Crystal record: Pt6InGe (P4/mmm)

This crystal was built from Pt6InAl (P4/mmm) by replacing Al by Ge.

How was it computed?
The geometry is from r2SCAN (our DFT code, 500 eV cutoff) under symmetry constraints. Values from the hybrid HSE06 (our DFT code) and PBEsol (our DFT code) follow a separate relaxation.

Computing times, on virtual CPUs of a shared AMD EPYC server
Method | k-points | One run
r2SCAN (our DFT code) | 9×9×5 | 37 s on 1 CPU
r2SCAN (VASP) | 9×9×5 | not given
PBEsol (our DFT code) | 9×9×5 | 36 s on 1 CPU
MVS (VASP) | 9×9×5 | not given
r2SCAN+rVV10 (VASP) | 9×9×5 | not given
HISS+SOC (our DFT code) | 7×7×4 | 1.8 min on 16 CPUs
HSE06 (our DFT code) | 7×7×4 | 51 s on 4 CPUs
One run is the wall time to compute the 8-atom cell from scratch, at fixed geometry with those k-points, plus any analysis of its bands, orbitals and charges, which differs between methods.

A machine-learned potential finds that this structure, once disturbed, distorts and gains at least 11 meV per atom. HSE06 tends to make a metal's bands too wide and its moments too large, so a GGA is often nearer to measurement. The density of states is a broadened average over interpolated bands, and can be 20% or more from the value at the Fermi level itself.

Where are the atoms?
data_Pt6InGe
_symmetry_space_group_name_H-M 'P4/mmm'
_symmetry_Int_Tables_number 123
_cell_length_a 3.973
_cell_length_b 3.973
_cell_length_c 7.938
_cell_angle_alpha 90
_cell_angle_beta 90
_cell_angle_gamma 90
loop_
_atom_site_label
_atom_site_fract_x
_atom_site_fract_y
_atom_site_fract_z
Ge1 0.5 0.5 0.5
In1 0.5 0.5 0
Pt1 0 0 0
Pt2 0 0 0.5
Pt3 0 0.5 0.2579

What is known of its stability?
At 0 K, PBEsol finds no imaginary vibration at the zone centre, though the machine-learned potential SevenNet-0 finds a vibration that is very soft or unstable.

What does the calculation predict?
Property | r2SCAN | HSE06 | PBEsol
Formation energy (eV/atom) | −0.346 | −0.467 | −0.341
Volume per atom (Å³) | 15.66 | 15.54 | 15.43
Bulk modulus (GPa) | n/a | 229 | 236
Density of states at E_F (states/eV per atom) | 0.51 | 0.39 | 0.52
Shear modulus (GPa) | n/a | n/a | 70
Debye temperature from elasticity (K) | n/a | n/a | 263

It has no band gap in r2SCAN, and the states at the Fermi level are mainly Pt d. It has none in HISS+SOC or HSE06 either. The machine-learned potential SevenNet-0 disagrees on the shear modulus, giving 34 GPa.